Crystal record: Ca2Co4Ge3P (P4mm)

The starting structure is a calculated one, made by putting other elements into a structure from the Materials Project or the Crystallography Open Database and relaxing it with the learned potential PET-OMat.

We optimised the atoms and lattice with plane-wave r2SCAN in our DFT code, keeping the symmetry. For comparison we relaxed it with PBEsol (our DFT code), the machine-learned potential MACE-MPA-0 and the hybrid HSE06 (our DFT code).

Computing times, on virtual CPUs of a shared AMD EPYC server
Method | k-points | One run
r2SCAN (our DFT code) | 8×8×3 | 75 s on 4 CPUs
r2SCAN (VASP) | 8×8×3 | not given
PBEsol (our DFT code) | 8×8×3 | 2.1 min on 1 CPU
r2SCAN+rVV10 (our DFT code) | 8×8×3 | 2 min on 1 CPU
HSE06 (our DFT code) | 8×8×3 | 2.6 min on 12 CPUs
MACE-MPA-0 | n/a | under 1 s on 1 CPU
PBEsol+DMFT (w2dynamics) | 10×10×4 | not given
One run is the wall time to compute the 10-atom cell from scratch, at fixed geometry with those k-points, plus any analysis of its bands, orbitals and charges, which differs between methods. DMFT's k-points and times are for primitive cells, which can have fewer atoms, and one run covers its bands and all the iterations of its loop.

r2SCAN tends to overstate a metal's moments. The formation energy's elemental references include orthorhombic P. HSE06 tends to make a metal's bands too wide and its moments too large, so a GGA is often nearer to measurement. The density of states is a broadened average over interpolated bands, and can be 20% or more from the value at the Fermi level itself. The spins were started parallel, and another order may lie lower.

The crystal is tetragonal (P4mm). Its primitive cell in JSON:
{"lattice_angstrom": [[3.9202, 0.0, 0.0], [0.0, -3.9202, 0.0], [0.0, 0.0, -10.085]], "species": ["P", "Ca", "Ca", "Co", "Co", "Co", "Co", "Ge", "Ge", "Ge"], "fractional": [[0.5, 0.5, 0.8638], [0.0, 0.0, 0.9994], [0.5, 0.5, 0.5067], [0.5, 0.0, 0.7649], [0.0, 0.5, 0.7649], [0.5, 0.0, 0.2517], [0.0, 0.5, 0.2517], [0.0, 0.0, 0.6408], [0.0, 0.0, 0.3725], [0.5, 0.5, 0.1321]]}

At 0 K, PBEsol finds no imaginary vibration at the zone centre.

Formation energy (eV/atom): r2SCAN gives −0.531, PBEsol gives −0.635, MACE-MPA-0 gives −0.582
Bulk modulus (GPa): PBEsol gives 104, MACE-MPA-0 gives 104
Density of states within 0.4 eV of E_F (states/eV per atom): r2SCAN gives 0.49, PBEsol gives 0.60, HSE06 gives 0.28
Shear modulus (GPa): PBEsol gives 64, MACE-MPA-0 gives 58